Relaxed structures: K4Na2AsBi

In K4Na2AsBi, every As atom was replaced by P or Sb. Each began in the structure of K4Na2AsBi, and the atoms and the lattice relaxed within its symmetry.

K4Na2AsBi (P-6m2), relaxed in HSE06 (VASP):
{"group": "P-6m2", "cell": {"a": 5.54, "c": 10.863}, "sites": [["As", "1b", 0, 0, 0.5], ["Bi", "1e", "2/3", "1/3", 0], ["K", "2g", 0, 0, 0.1725], ["K", "2i", "2/3", "1/3", 0.343], ["Na", "1c", "1/3", "2/3", 0], ["Na", "1d", "1/3", "2/3", 0.5]]}

K4Na2AsBi (P-6m2), relaxed in sX-LDA (VASP):
{"group": "P-6m2", "cell": {"a": 5.434, "c": 10.613}, "sites": [["As", "1b", 0, 0, 0.5], ["Bi", "1e", "2/3", "1/3", 0], ["K", "2g", 0, 0, 0.1748], ["K", "2i", "2/3", "1/3", 0.3442], ["Na", "1c", "1/3", "2/3", 0], ["Na", "1d", "1/3", "2/3", 0.5]]}

K4Na2AsBi (P-6m2), relaxed in WC (SIESTA):
{"group": "P-6m2", "cell": {"a": 5.533, "c": 10.724}, "sites": [["As", "1b", 0, 0, 0.5], ["Bi", "1e", "2/3", "1/3", 0], ["K", "2g", 0, 0, 0.1746], ["K", "2i", "2/3", "1/3", 0.3422], ["Na", "1c", "1/3", "2/3", 0], ["Na", "1d", "1/3", "2/3", 0.5]]}

K4Na2PBi (P-6m2), relaxed in r2SCAN (GPAW):
{"group": "P-6m2", "cell": {"a": 5.479, "c": 10.709}, "sites": [["Bi", "1e", "2/3", "1/3", 0], ["K", "2g", 0, 0, 0.1771], ["K", "2i", "2/3", "1/3", 0.3456], ["Na", "1c", "1/3", "2/3", 0], ["Na", "1d", "1/3", "2/3", 0.5], ["P", "1b", 0, 0, 0.5]]}

K4Na2PBi (P-6m2), relaxed in sX-LDA (VASP):
{"group": "P-6m2", "cell": {"a": 5.396, "c": 10.533}, "sites": [["Bi", "1e", "2/3", "1/3", 0], ["K", "2g", 0, 0, 0.1778], ["K", "2i", "2/3", "1/3", 0.3459], ["Na", "1c", "1/3", "2/3", 0], ["Na", "1d", "1/3", "2/3", 0.5], ["P", "1b", 0, 0, 0.5]]}

K4Na2SbBi (P-6m2), relaxed in r2SCAN (GPAW):
{"group": "P-6m2", "cell": {"a": 5.662, "c": 11.062}, "sites": [["Bi", "1e", "2/3", "1/3", 0], ["K", "2g", 0, 0, 0.1667], ["K", "2i", "2/3", "1/3", 0.3381], ["Na", "1c", "1/3", "2/3", 0], ["Na", "1d", "1/3", "2/3", 0.5], ["Sb", "1b", 0, 0, 0.5]]}

K4Na2SbBi (P-6m2), relaxed in sX-LDA (VASP):
{"group": "P-6m2", "cell": {"a": 5.562, "c": 10.867}, "sites": [["Bi", "1e", "2/3", "1/3", 0], ["K", "2g", 0, 0, 0.1678], ["K", "2i", "2/3", "1/3", 0.339], ["Na", "1c", "1/3", "2/3", 0], ["Na", "1d", "1/3", "2/3", 0.5], ["Sb", "1b", 0, 0, 0.5]]}

K4Na2SbBi (P-6m2), relaxed in WC (SIESTA):
{"group": "P-6m2", "cell": {"a": 5.66, "c": 10.959}, "sites": [["Bi", "1e", "2/3", "1/3", 0], ["K", "2g", 0, 0, 0.1675], ["K", "2i", "2/3", "1/3", 0.3372], ["Na", "1c", "1/3", "2/3", 0], ["Na", "1d", "1/3", "2/3", 0.5], ["Sb", "1b", 0, 0, 0.5]]}

K4Na2PBi (P-6m2), held on the lattice of K4Na2AsBi, relaxed in PBEsol (GPAW):
{"group": "P-6m2", "cell": {"a": 5.502, "c": 10.738}, "sites": [["Bi", "1e", "2/3", "1/3", 0], ["K", "2g", 0, 0, 0.1771], ["K", "2i", "2/3", "1/3", 0.3451], ["Na", "1c", "1/3", "2/3", 0], ["Na", "1d", "1/3", "2/3", 0.5], ["P", "1b", 0, 0, 0.5]]}

K4Na2PBi (P-6m2), held on the lattice of K4Na2AsBi, relaxed in r2SCAN (GPAW):
{"group": "P-6m2", "cell": {"a": 5.53, "c": 10.815}, "sites": [["Bi", "1e", "2/3", "1/3", 0], ["K", "2g", 0, 0, 0.1765], ["K", "2i", "2/3", "1/3", 0.3458], ["Na", "1c", "1/3", "2/3", 0], ["Na", "1d", "1/3", "2/3", 0.5], ["P", "1b", 0, 0, 0.5]]}

K4Na2PBi (P-6m2), held on the lattice of K4Na2AsBi, relaxed in HSE06 (VASP):
{"group": "P-6m2", "cell": {"a": 5.54, "c": 10.863}, "sites": [["Bi", "1e", "2/3", "1/3", 0], ["K", "2g", 0, 0, 0.1751], ["K", "2i", "2/3", "1/3", 0.3454], ["Na", "1c", "1/3", "2/3", 0], ["Na", "1d", "1/3", "2/3", 0.5], ["P", "1b", 0, 0, 0.5]]}

K4Na2PBi (P-6m2), held on the lattice of K4Na2AsBi, relaxed in sX-LDA (VASP):
{"group": "P-6m2", "cell": {"a": 5.433, "c": 10.619}, "sites": [["Bi", "1e", "2/3", "1/3", 0], ["K", "2g", 0, 0, 0.177], ["K", "2i", "2/3", "1/3", 0.3461], ["Na", "1c", "1/3", "2/3", 0], ["Na", "1d", "1/3", "2/3", 0.5], ["P", "1b", 0, 0, 0.5]]}

K4Na2PBi (P-6m2), held on the lattice of K4Na2AsBi, relaxed in WC (SIESTA):
{"group": "P-6m2", "cell": {"a": 5.533, "c": 10.724}, "sites": [["Bi", "1e", "2/3", "1/3", 0], ["K", "2g", 0, 0, 0.1776], ["K", "2i", "2/3", "1/3", 0.3446], ["Na", "1c", "1/3", "2/3", 0], ["Na", "1d", "1/3", "2/3", 0.5], ["P", "1b", 0, 0, 0.5]]}
